Relaxed structures: Ti2CN

Films of Ti2CN with (010) faces were cut to different thicknesses. Each has the bulk's composition, and bare surfaces. The in-plane lattice was held at the bulk's, and all atoms relaxed.

Ti2CN (Cmmm), relaxed in r2SCAN (VASP):
{"group": "Cmmm", "cell": {"a": 4.285, "b": 12.857, "c": 4.281}, "sites": [["C", "2c", 0, 0.5, 0.5], ["C", "4i", 0, 0.3324, 0], ["N", "2a", 0, 0, 0], ["N", "4j", 0, 0.1656, 0.5], ["Ti", "2b", 0, 0.5, 0], ["Ti", "2d", 0, 0, 0.5], ["Ti", "4i", 0, 0.1679, 0], ["Ti", "4j", 0, 0.3346, 0.5]]}

Ti2CN (Cmmm), relaxed in PBEsol (GPAW):
{"group": "Cmmm", "cell": {"a": 4.254, "b": 12.765, "c": 4.251}, "sites": [["C", "2c", 0, 0.5, 0.5], ["C", "4i", 0, 0.3325, 0], ["N", "2a", 0, 0, 0], ["N", "4j", 0, 0.1658, 0.5], ["Ti", "2b", 0, 0.5, 0], ["Ti", "2d", 0, 0, 0.5], ["Ti", "4i", 0, 0.1673, 0], ["Ti", "4j", 0, 0.3339, 0.5]]}

The (010) surface of Ti2CN (Cmmm), 4.2 Å film, relaxed in r2SCAN (VASP):
8
Lattice="4.2809 0 0 0 4.2848 0 0 0 15.1478" pbc="T T F"
N 2.14 0 6.515
C 0 2.142 6.459
Ti 0 0 6.58
Ti 2.14 2.142 6.599
Ti 2.14 0 8.549
Ti 0 2.142 8.567
N 2.14 2.142 8.633
C 0 0 8.689

The (010) surface of Ti2CN (Cmmm), 4.2 Å film, relaxed in PBEsol (GPAW):
8
Lattice="4.2509 0 0 0 4.2541 0 0 0 15.1478" pbc="T T F"
N 2.125 0 6.509
C 0 2.127 6.465
Ti 0 0 6.584
Ti 2.125 2.127 6.607
Ti 2.125 0 8.541
Ti 0 2.127 8.564
N 2.125 2.127 8.639
C 0 0 8.683

The (010) surface of Ti2CN (Cmmm), 10.6 Å film, relaxed in r2SCAN (VASP):
20
Lattice="4.2809 0 0 0 4.2848 0 0 0 21.5212" pbc="T T F"
C 0 2.142 6.436
N 2.14 0 6.498
Ti 0 0 6.57
Ti 2.14 2.142 6.605
C 0 0 8.588
N 2.14 2.142 8.597
Ti 2.14 0 8.666
Ti 0 2.142 8.671
Ti 0 0 10.761
C 2.14 0 10.761
N 0 2.142 10.761
Ti 2.14 2.142 10.761
Ti 0 2.142 12.85
C 0 0 12.933
Ti 2.14 0 12.855
N 2.14 2.142 12.924
Ti 2.14 2.142 14.916
Ti 0 0 14.951
N 2.14 0 15.023
C 0 2.142 15.085

The (010) surface of Ti2CN (Cmmm), 10.6 Å film, relaxed in PBEsol (GPAW):
20
Lattice="4.2509 0 0 0 4.2541 0 0 0 21.5212" pbc="T T F"
N 2.125 0 6.513
C 0 2.127 6.462
Ti 0 0 6.591
Ti 2.125 2.127 6.631
C 0 0 8.602
N 2.125 2.127 8.615
Ti 2.125 0 8.671
Ti 0 2.127 8.685
Ti 0 0 10.761
C 2.125 0 10.761
N 0 2.127 10.761
Ti 2.125 2.127 10.761
Ti 0 2.127 12.836
C 0 0 12.919
Ti 2.125 0 12.85
N 2.125 2.127 12.906
Ti 0 0 14.93
Ti 2.125 2.127 14.89
N 2.125 0 15.008
C 0 2.127 15.059

The (010) surface of Ti2CN (Cmmm), 17.0 Å film, relaxed in r2SCAN (VASP):
32
Lattice="4.2809 0 0 0 4.2848 0 0 0 27.8946" pbc="T T F"
C 0 2.142 6.395
Ti 0 0 6.527
N 2.14 0 6.456
Ti 2.14 2.142 6.568
C 0 0 8.554
Ti 2.14 0 8.622
Ti 0 2.142 8.618
N 2.14 2.142 8.565
Ti 0 0 10.732
C 2.14 0 10.745
N 0 2.142 10.735
Ti 2.14 2.142 10.711
Ti 2.14 0 12.842
C 0 0 12.891
Ti 0 2.142 12.888
N 2.14 2.142 12.865
Ti 0 0 15.007
N 2.14 0 15.03
C 0 2.142 15.004
Ti 2.14 2.142 15.052
C 2.14 2.142 17.149
N 0 0 17.159
Ti 2.14 0 17.184
Ti 0 2.142 17.163
Ti 0 0 19.277
N 2.14 0 19.329
C 0 2.142 19.341
Ti 2.14 2.142 19.273
Ti 2.14 0 21.327
Ti 0 2.142 21.367
N 2.14 2.142 21.438
C 0 0 21.499

The (010) surface of Ti2CN (Cmmm), 17.0 Å film, relaxed in PBEsol (GPAW):
32
Lattice="4.2509 0 0 0 4.2541 0 0 0 27.8946" pbc="T T F"
C 0 2.127 6.448
N 2.125 0 6.498
Ti 0 0 6.576
Ti 2.125 2.127 6.62
C 0 0 8.594
N 2.125 2.127 8.606
Ti 2.125 0 8.653
Ti 0 2.127 8.659
Ti 2.125 2.127 10.733
Ti 0 0 10.752
C 2.125 0 10.767
N 0 2.127 10.758
C 0 0 12.897
Ti 2.125 0 12.858
Ti 0 2.127 12.888
N 2.125 2.127 12.873
Ti 0 0 15.007
N 2.125 0 15.022
C 0 2.127 14.998
Ti 2.125 2.127 15.036
N 0 0 17.136
Ti 0 2.127 17.142
C 2.125 2.127 17.128
Ti 2.125 0 17.162
Ti 0 0 19.235
Ti 2.125 2.127 19.241
N 2.125 0 19.289
C 0 2.127 19.301
Ti 2.125 0 21.275
Ti 0 2.127 21.319
C 0 0 21.447
N 2.125 2.127 21.397
